Relaxed structures: InVSe4

Sheets with different numbers of (100) layers were taken from layered InVSe4, stacked as in the bulk. Indices refer to the conventional cell of the ordered crystal (P2/m). Each sheet stands free in vacuum, and its atoms and in-plane lattice relaxed.

InVSe4 (P2/m), spin-polarized, relaxed in PBE+D3(BJ) (GPAW):
{"group": "P2/m", "cell": {"a": 5.621, "b": 3.491, "c": 6.739, "beta": 93.29}, "sites": [["In", "1f", 0, 0.5, 0.5], ["Se", "2m", 0.2731, 0, 0.3031], ["Se", "2n", 0.2634, 0.5, 0.862], ["V", "1a", 0, 0, 0]]}

A sheet of InVSe4 (P2/m), 1 layer, spin-polarized, unstable to distortion according to a learned potential, relaxed in PBE+D3(BJ) (GPAW):
6
Lattice="3.473 0 0 0 6.5378 0 0 0 16.0633" pbc="T T F"
Se 0 1.926 6.435
Se 1.737 5.586 6.493
V 0 0 8.032
In 1.737 3.269 8.032
Se 1.737 0.952 9.57
Se 0 4.612 9.629
